Relaxed structures: Au3Ni4Si

In Au3Ni4Si at 9 GPa, every Au atom was replaced by Ag, Cd, Pt or Hg. Each began in the structure of Au3Ni4Si, and the atoms and the lattice relaxed at 9 GPa within its symmetry.

Au3Ni4Si (P4/mmm), at 9 GPa, relaxed in GAM (VASP):
{"group": "P4/mmm", "cell": {"a": 2.794, "c": 13.212}, "sites": [["Au", "1c", 0.5, 0.5, 0], ["Au", "2h", 0.5, 0.5, 0.2677], ["Ni", "2g", 0, 0, 0.1344], ["Ni", "2g", 0, 0, 0.4051], ["Si", "1d", 0.5, 0.5, 0.5]]}

Ag3Ni4Si (P4/mmm), at 9 GPa, relaxed in r2SCAN (VASP):
{"group": "P4/mmm", "cell": {"a": 2.702, "c": 13.57}, "sites": [["Ag", "1c", 0.5, 0.5, 0], ["Ag", "2h", 0.5, 0.5, 0.2644], ["Ni", "2g", 0, 0, 0.1327], ["Ni", "2g", 0, 0, 0.4044], ["Si", "1d", 0.5, 0.5, 0.5]]}

Ag3Ni4Si (P4/mmm), at 9 GPa, relaxed in PBEsol (VASP):
{"group": "P4/mmm", "cell": {"a": 2.698, "c": 13.381}, "sites": [["Ag", "1c", 0.5, 0.5, 0], ["Ag", "2h", 0.5, 0.5, 0.2636], ["Ni", "2g", 0, 0, 0.1322], ["Ni", "2g", 0, 0, 0.403], ["Si", "1d", 0.5, 0.5, 0.5]]}

Ag3Ni4Si (P4/mmm), at 9 GPa, relaxed in GAM (VASP):
{"group": "P4/mmm", "cell": {"a": 2.724, "c": 13.863}, "sites": [["Ag", "1c", 0.5, 0.5, 0], ["Ag", "2h", 0.5, 0.5, 0.2698], ["Ni", "2g", 0, 0, 0.1353], ["Ni", "2g", 0, 0, 0.4063], ["Si", "1d", 0.5, 0.5, 0.5]]}

Cd3Ni4Si (P4/mmm), at 9 GPa, relaxed in r2SCAN (VASP):
{"group": "P4/mmm", "cell": {"a": 2.796, "c": 13.346}, "sites": [["Cd", "1c", 0.5, 0.5, 0], ["Cd", "2h", 0.5, 0.5, 0.264], ["Ni", "2g", 0, 0, 0.1317], ["Ni", "2g", 0, 0, 0.4065], ["Si", "1d", 0.5, 0.5, 0.5]]}

Cd3Ni4Si (P4/mmm), at 9 GPa, relaxed in PBEsol (VASP):
{"group": "P4/mmm", "cell": {"a": 2.786, "c": 13.259}, "sites": [["Cd", "1c", 0.5, 0.5, 0], ["Cd", "2h", 0.5, 0.5, 0.2637], ["Ni", "2g", 0, 0, 0.1314], ["Ni", "2g", 0, 0, 0.4057], ["Si", "1d", 0.5, 0.5, 0.5]]}

Cd3Ni4Si (P4/mmm), at 9 GPa, relaxed in GAM (VASP):
{"group": "P4/mmm", "cell": {"a": 2.826, "c": 13.464}, "sites": [["Cd", "1c", 0.5, 0.5, 0], ["Cd", "2h", 0.5, 0.5, 0.2689], ["Ni", "2g", 0, 0, 0.134], ["Ni", "2g", 0, 0, 0.4074], ["Si", "1d", 0.5, 0.5, 0.5]]}

Pt3Ni4Si (P4/mmm), at 9 GPa, spin-polarized, relaxed in r2SCAN (VASP):
{"group": "P4/mmm", "cell": {"a": 2.704, "c": 13.164}, "sites": [["Ni", "2g", 0, 0, 0.1322], ["Ni", "2g", 0, 0, 0.4018], ["Pt", "1c", 0.5, 0.5, 0], ["Pt", "2h", 0.5, 0.5, 0.2631], ["Si", "1d", 0.5, 0.5, 0.5]]}

Pt3Ni4Si (P4/mmm), at 9 GPa, spin-polarized, relaxed in PBEsol (VASP):
{"group": "P4/mmm", "cell": {"a": 2.686, "c": 13.127}, "sites": [["Ni", "2g", 0, 0, 0.1314], ["Ni", "2g", 0, 0, 0.4008], ["Pt", "1c", 0.5, 0.5, 0], ["Pt", "2h", 0.5, 0.5, 0.2625], ["Si", "1d", 0.5, 0.5, 0.5]]}

Pt3Ni4Si (P4/mmm), at 9 GPa, spin-polarized, relaxed in GAM (VASP):
{"group": "P4/mmm", "cell": {"a": 2.728, "c": 13.085}, "sites": [["Ni", "2g", 0, 0, 0.1329], ["Ni", "2g", 0, 0, 0.4022], ["Pt", "1c", 0.5, 0.5, 0], ["Pt", "2h", 0.5, 0.5, 0.266], ["Si", "1d", 0.5, 0.5, 0.5]]}

Hg3Ni4Si (P4/mmm), at 9 GPa, relaxed in r2SCAN (VASP) (doubtful):
{"group": "P4/mmm", "cell": {"a": 2.839, "c": 13.37}, "sites": [["Hg", "1c", 0.5, 0.5, 0], ["Hg", "2h", 0.5, 0.5, 0.2647], ["Ni", "2g", 0, 0, 0.1321], ["Ni", "2g", 0, 0, 0.408], ["Si", "1d", 0.5, 0.5, 0.5]]}

Hg3Ni4Si (P4/mmm), at 9 GPa, relaxed in PBEsol (VASP):
{"group": "P4/mmm", "cell": {"a": 2.832, "c": 13.221}, "sites": [["Hg", "1c", 0.5, 0.5, 0], ["Hg", "2h", 0.5, 0.5, 0.2643], ["Ni", "2g", 0, 0, 0.1318], ["Ni", "2g", 0, 0, 0.4069], ["Si", "1d", 0.5, 0.5, 0.5]]}

Hg3Ni4Si (P4/mmm), at 9 GPa, relaxed in GAM (VASP):
{"group": "P4/mmm", "cell": {"a": 2.866, "c": 13.449}, "sites": [["Hg", "1c", 0.5, 0.5, 0], ["Hg", "2h", 0.5, 0.5, 0.2692], ["Ni", "2g", 0, 0, 0.1343], ["Ni", "2g", 0, 0, 0.4084], ["Si", "1d", 0.5, 0.5, 0.5]]}
